Relaxed structures: HfC

In HfC, one Hf atom in 16 was replaced by Ag, Sn or Sb. All runs used one cell of 32 atoms, in which the atoms and the lattice relaxed.

Ag substituting for Hf in HfC (Fm-3m), 1 in 16, relaxed in r2SCAN (VASP):
{"group": "Im-3m", "cell": {"a": 9.276}, "sites": [["Ag", "2a", 0, 0, 0], ["C", "8c", 0.25, 0.25, 0.25], ["C", "12d", 0, 0.25, 0.5], ["C", "12e", 0, 0, 0.2591], ["Hf", "6b", 0, 0, 0.5], ["Hf", "24h", 0, 0.2492, 0.2492]]}

Ag substituting for Hf in HfC (Fm-3m), 1 in 16, relaxed in PBEsol (VASP):
{"group": "Im-3m", "cell": {"a": 9.215}, "sites": [["Ag", "2a", 0, 0, 0], ["C", "8c", 0.25, 0.25, 0.25], ["C", "12d", 0, 0.25, 0.5], ["C", "12e", 0, 0, 0.2582], ["Hf", "6b", 0, 0, 0.5], ["Hf", "24h", 0, 0.2493, 0.2493]]}

Sn substituting for Hf in HfC (Fm-3m), 1 in 16, relaxed in r2SCAN (VASP):
{"group": "Im-3m", "cell": {"a": 9.283}, "sites": [["C", "8c", 0.25, 0.25, 0.25], ["C", "12d", 0, 0.25, 0.5], ["C", "12e", 0, 0, 0.2541], ["Hf", "6b", 0, 0, 0.5], ["Hf", "24h", 0, 0.2502, 0.2502], ["Sn", "2a", 0, 0, 0]]}

Sn substituting for Hf in HfC (Fm-3m), 1 in 16, relaxed in PBEsol (VASP):
{"group": "Im-3m", "cell": {"a": 9.227}, "sites": [["C", "8c", 0.25, 0.25, 0.25], ["C", "12d", 0, 0.25, 0.5], ["C", "12e", 0, 0, 0.2543], ["Hf", "6b", 0, 0, 0.5], ["Hf", "24h", 0, 0.2502, 0.2502], ["Sn", "2a", 0, 0, 0]]}

Sb substituting for Hf in HfC (Fm-3m), 1 in 16, relaxed in r2SCAN (VASP):
{"group": "Im-3m", "cell": {"a": 9.278}, "sites": [["C", "8c", 0.25, 0.25, 0.25], ["C", "12d", 0, 0.25, 0.5], ["C", "12e", 0, 0, 0.2506], ["Hf", "6b", 0, 0, 0.5], ["Hf", "24h", 0, 0.2508, 0.2508], ["Sb", "2a", 0, 0, 0]]}

Sb substituting for Hf in HfC (Fm-3m), 1 in 16, relaxed in PBEsol (VASP):
{"group": "Im-3m", "cell": {"a": 9.225}, "sites": [["C", "8c", 0.25, 0.25, 0.25], ["C", "12d", 0, 0.25, 0.5], ["C", "12e", 0, 0, 0.2515], ["Hf", "6b", 0, 0, 0.5], ["Hf", "24h", 0, 0.2508, 0.2508], ["Sb", "2a", 0, 0, 0]]}
